Crystal record: MgFeNi2B2 (C222)

The starting structure is that of MgNi3B2 (P6422), with the Ni on one of its sites replaced by Fe.

VASP relaxed the atoms and the lattice in PBE, with PBE PAW potentials (B, Mg, Fe_pv, Ni_pv), a 520 eV cutoff, Gaussian smearing of 0.1 eV and 6×6×3 k-points along the computed cell's own vectors. The spins are collinear and spin–orbit coupling is left out, so no moment has an orbital part. An atom's moment is the part within a sphere round it, so the atoms' moments needn't add up to the cell's. In a test, such moments on V to Ni lay typically 0.2 to 0.4 μB from measured ordered moments. In a test, a search of spin orders like the one below ended with antiparallel spins for three in four known antiferromagnets, and with parallel ones for seven in eight ferromagnets.

Computing times, on virtual CPUs of a shared Intel Xeon server
Method | k-points | Work | Runs | Total CPU time
PBE (VASP) | 6×6×3 | 1 cell of 18 atoms, relaxed | 5 | 76 min
A total includes any relaxation, mostly from another method's geometry, and further runs for band edges, spin states, other properties or references, whose cells and meshes can differ.

The relaxed crystal lies within 0.1 Å of the higher symmetry P6422. In a test of crystals so near a higher symmetry, about one in twenty had stopped over 1 meV per atom short of its minimum. The PBE formation energy is against the pure elements, each relaxed by the same method, and has no fitted corrections. In a test on known compounds, such values lay typically 0.05 eV per atom from measured enthalpies, and over 0.18 in one case of ten. It doesn't show whether the crystal is stable against other compounds.

The crystal is orthorhombic, C222 (No. 21), with a = 4.904 Å, b = 8.522 Å, c = 8.745 Å. These and the sites are of the conventional cell, and the computed one has 18 atoms.

Element | Site | Position | Spin moment in PBE (μB)
B | 4g | 0, 0.3811, 0 | −0.03
B | 8l | 0.0708, 0.3104, 0.6663 | 0.00
Mg | 4i | 0, 0, 0.3337 | 0.00
Mg | 2a | 0, 0, 0 | −0.01
Fe | 4k | 1/4, 1/4, 0.1660 | 1.42
Fe | 2c | 0, 1/2, 1/2 | −1.33
Ni | 4j | 0, 1/2, 0.2043 | −0.04
Ni | 4k | 1/4, 3/4, 0.1296 | 0.00
Ni | 4k | 1/4, 1/4, 0.4623 | 0.03

Net spin moment of the 18-atom cell: PBE gives 1.36 μB
Formation energy: PBE gives −0.282 eV/atom
Volume: PBE gives 10.15 Å³ per atom

In PBE the state given has antiparallel spins that don't cancel, and no gap or one of under 0.1 eV. Its spins started with sizes of 3 μB on Fe. The crystal was first relaxed from a start with parallel spins, and one other pattern of signs was then tried at that geometry. That lay 9 meV per atom of Fe below the first state, so it was relaxed in its turn and is the one given. The first had parallel spins, with a net moment of 3.52 μB for this cell. So small a difference leaves the true order open. The relaxation kept the symmetry of the atoms and their starting spins. Any distortions of under 0.02 Å were then averaged out. The crystal started in the space group P6422 and ended in C222. That change may belong to this one state at 0 K, and need not be seen in a sample.